Relaxed structures: SrCa2Pt

One point defect at a time was put into SrCa2Pt: Sr vacancy; Ca interstitial; O interstitial. The perfect cell has 32 atoms. Its lattice was held, and the atoms relaxed.

SrCa2Pt (Pnma), relaxed in r2SCAN:
{"group": "Pnma", "cell": {"a": 7.952, "b": 9.772, "c": 6.655}, "sites": [["Ca", "8d", 0.166, 0.0682, 0.6578], ["Pt", "4c", 0.1202, 0.75, 0.4305], ["Sr", "4c", 0.0388, 0.25, 0.134]]}

SrCa2Pt (Pnma), relaxed in PBEsol:
{"group": "Pnma", "cell": {"a": 7.892, "b": 9.581, "c": 6.525}, "sites": [["Ca", "8d", 0.1676, 0.0664, 0.6535], ["Pt", "4c", 0.1205, 0.75, 0.4299], ["Sr", "4c", 0.0367, 0.25, 0.1298]]}

A neutral Sr vacancy in SrCa2Pt (Pnma), 32-atom cell, relaxed in r2SCAN:
31
Lattice="-7.9523 0 -6.655 7.9523 0 -6.655 0 -9.7717 -6.655" pbc="T T T"
Pt -0.952 -7.329 -16.03
Ca 1.375 -9.099 -15.582
Ca 1.375 -5.559 -15.582
Ca -2.55 -9.135 -14.377
Ca 5.23 -9.076 -14.387
Ca -2.55 -5.523 -14.377
Sr -0.307 -2.494 -14.233
Pt -4.746 -7.329 -14.054
Pt 2.988 -7.329 -13.615
Sr 0.246 -7.329 -12.403
Ca 2.615 -4.279 -12.209
Ca -1.17 -0.358 -11.173
Sr -3.679 -7.329 -11.045
Ca -1.33 -4.056 -11.021
Sr 4.142 -7.329 -10.613
Pt 0.955 -2.244 -10.49
Pt -1.066 -7.329 -9.624
Sr 3.65 -2.505 -9.094
Sr -4.302 -2.38 -9.094
Ca 1.146 -9.018 -8.701
Ca 1.146 -5.64 -8.701
Ca -2.722 -5.582 -7.732
Sr -0.307 -2.392 -7.578
Pt -3.002 -2.648 -6.198
Pt 4.951 -2.238 -6.198
Ca 2.724 -4.173 -5.632
Ca -5.228 -0.712 -5.632
Ca 2.615 -0.607 -5.554
Ca -1.17 -4.528 -4.517
Ca -1.33 -0.83 -4.366
Pt 0.955 -2.642 -3.835

A neutral Sr vacancy in SrCa2Pt (Pnma), 32-atom cell, relaxed in PBEsol:
31
Lattice="-7.892 0 -6.5245 7.892 0 -6.5245 0 -9.5809 -6.5245" pbc="T T T"
Pt -0.928 -7.186 -15.632
Ca 1.392 -8.935 -15.294
Ca 1.392 -5.436 -15.294
Ca 5.219 -8.908 -14.081
Ca -2.542 -8.988 -14.05
Ca -2.542 -5.384 -14.05
Sr -0.289 -2.448 -13.927
Pt -4.732 -7.186 -13.774
Pt 2.978 -7.186 -13.337
Sr 0.219 -7.186 -12.227
Ca 2.596 -4.216 -11.999
Ca -1.17 -0.373 -10.913
Sr -3.685 -7.186 -10.82
Ca -1.345 -4.035 -10.782
Sr 4.132 -7.186 -10.384
Pt 0.949 -2.275 -10.284
Pt -1.074 -7.186 -9.476
Sr 3.647 -2.456 -8.947
Sr -4.245 -2.334 -8.947
Ca 1.145 -8.868 -8.6
Ca 1.145 -5.504 -8.6
Ca -2.673 -5.463 -7.556
Sr -0.289 -2.343 -7.403
Pt -2.978 -2.558 -6.073
Pt 4.914 -2.233 -6.073
Ca 2.663 -4.108 -5.549
Ca -5.229 -0.683 -5.549
Ca 2.596 -0.574 -5.474
Ca -1.17 -4.417 -4.388
Ca -1.345 -0.756 -4.257
Pt 0.949 -2.516 -3.76

A neutral Ca interstitial in SrCa2Pt (Pnma), 32-atom cell, spin-polarized, relaxed in r2SCAN:
33
Lattice="-7.9523 0 -6.655 7.9523 0 -6.655 0 -9.7717 -6.655" pbc="T T T"
Pt -0.895 -7.372 -16.459
Ca 1.2 -9.207 -15.407
Ca 0.407 -5.23 -14.807
Ca -2.91 -5.935 -14.708
Ca 4.852 -9.154 -14.495
Sr -0.181 -1.757 -14.309
Ca -2.468 -9.308 -14.232
Pt 2.875 -6.839 -14.115
Pt -4.89 -7.314 -13.151
Ca 2.725 -4.118 -12.284
Sr 0.67 -7.532 -12.144
Ca -1.275 -3.913 -11.478
Sr 4.378 -7.338 -11.336
Sr -2.724 -7.395 -11.125
Ca -1.438 -0.566 -10.924
Pt 0.981 -2.329 -10.421
Ca -5.812 -6.412 -10.301
Pt -0.6 -8.06 -9.153
Sr 3.813 -2.553 -9.216
Ca 1.206 -5.488 -9.093
Sr -4.297 -2.709 -8.922
Ca 2.106 -8.87 -8.804
Ca -2.532 -5.659 -8.014
Sr -0.295 -2.562 -7.595
Pt 5.014 -2.049 -6.413
Sr 0.071 -7.566 -6.177
Pt -2.937 -2.3 -6.06
Ca 2.931 -4.238 -5.871
Ca 2.617 -0.983 -5.343
Ca -5.148 -0.448 -5.335
Ca -1.239 -4.442 -4.55
Ca -0.981 -0.911 -4.313
Pt 1.102 -3.118 -3.733

A neutral Ca interstitial in SrCa2Pt (Pnma), 32-atom cell, spin-polarized, relaxed in PBEsol (doubtful):
33
Lattice="-7.892 0 -6.5245 7.892 0 -6.5245 0 -9.5809 -6.5245" pbc="T T T"
Pt -0.907 -7.166 -16.095
Ca 1.204 -9.018 -15.201
Ca 0.403 -5.122 -14.452
Ca -2.851 -5.639 -14.357
Ca 4.83 -9.007 -14.197
Ca -2.397 -9.025 -13.999
Sr -0.148 -1.746 -13.925
Pt 2.86 -6.711 -13.798
Pt -4.881 -7.1 -12.987
Ca 2.687 -4.054 -12.054
Sr 0.639 -7.418 -11.89
Ca -1.24 -3.908 -11.173
Sr 4.314 -7.159 -11.043
Sr -2.751 -7.254 -10.888
Ca -1.549 -0.581 -10.734
Pt 0.929 -2.125 -10.391
Ca -5.758 -6.186 -10.069
Sr 3.706 -2.48 -9.105
Pt -0.591 -7.921 -8.945
Ca 1.284 -5.532 -8.791
Sr -4.222 -2.674 -8.759
Ca 2.085 -8.835 -8.675
Ca -2.478 -5.55 -7.786
Sr -0.283 -2.492 -7.524
Pt 4.964 -2.164 -6.359
Sr 0.077 -7.517 -5.985
Pt -2.891 -2.31 -5.97
Ca 2.861 -4.132 -5.769
Ca 2.593 -0.95 -5.314
Ca -5.041 -0.405 -5.31
Ca -1.208 -4.36 -4.448
Ca -1 -0.908 -4.205
Pt 1.111 -3.032 -3.612

A neutral O interstitial in SrCa2Pt (Pnma), 32-atom cell, relaxed in r2SCAN:
33
Lattice="-7.9523 0 -6.655 7.9523 0 -6.655 0 -9.7717 -6.655" pbc="T T T"
Pt -0.883 -7.206 -16.194
Ca 1.303 -9.058 -15.583
Ca -2.639 -9.116 -14.374
Ca -2.695 -5.56 -14.45
Ca 5.321 -9.143 -14.347
Sr -0.258 -2.559 -14.16
Pt -4.916 -7.353 -13.779
Pt 3.008 -7.43 -13.707
Sr 0.272 -7.207 -12.464
Ca 2.715 -4.211 -12.184
Ca -1.284 -0.704 -11.041
Sr 4.341 -7.353 -10.898
Sr -3.644 -7.267 -10.887
Ca -1.661 -4.236 -10.922
Pt 0.898 -2.568 -10.438
O -3.96 -4.881 -9.991
Pt -0.932 -7.44 -9.513
Ca -6.283 -5.529 -9.053
Sr -4.291 -2.5 -9.087
Sr 3.626 -2.417 -9.074
Ca 1.35 -9.148 -8.955
Ca 1.298 -5.546 -8.958
Ca -2.857 -5.554 -7.95
Sr -0.277 -2.47 -7.484
Pt 4.958 -2.323 -6.265
Pt -3.019 -2.409 -6.195
Sr 0.292 -7.295 -5.837
Ca -5.299 -0.655 -5.595
Ca 2.642 -0.625 -5.622
Ca 2.876 -4.213 -5.373
Ca -1.284 -4.221 -4.364
Ca -1.332 -0.62 -4.358
Pt 0.948 -2.334 -3.801

A neutral O interstitial in SrCa2Pt (Pnma), 32-atom cell, relaxed in PBEsol:
33
Lattice="-7.892 0 -6.5245 7.892 0 -6.5245 0 -9.5809 -6.5245" pbc="T T T"
Pt -0.887 -7.094 -15.872
Ca 1.305 -8.91 -15.298
Ca -2.599 -8.953 -14.062
Ca -2.658 -5.428 -14.136
Ca 5.29 -8.974 -14.035
Sr -0.236 -2.501 -13.867
Pt -4.88 -7.208 -13.516
Pt 2.976 -7.278 -13.424
Sr 0.25 -7.074 -12.232
Ca 2.677 -4.154 -11.976
Ca -1.286 -0.66 -10.803
Ca -1.639 -4.164 -10.696
Sr 4.277 -7.215 -10.642
Sr -3.627 -7.144 -10.648
Pt 0.901 -2.49 -10.24
O -3.923 -4.784 -9.798
Pt -0.923 -7.276 -9.309
Ca -6.25 -5.41 -8.887
Sr -4.247 -2.432 -8.934
Sr 3.626 -2.365 -8.938
Ca 1.343 -8.976 -8.8
Ca 1.309 -5.415 -8.802
Ca -2.827 -5.424 -7.761
Sr -0.257 -2.43 -7.314
Pt 4.929 -2.282 -6.156
Pt -2.994 -2.364 -6.068
Sr 0.273 -7.145 -5.746
Ca -5.277 -0.627 -5.514
Ca 2.611 -0.603 -5.541
Ca 2.848 -4.152 -5.3
Ca -1.295 -4.161 -4.26
Ca -1.325 -0.602 -4.251
Pt 0.939 -2.31 -3.742
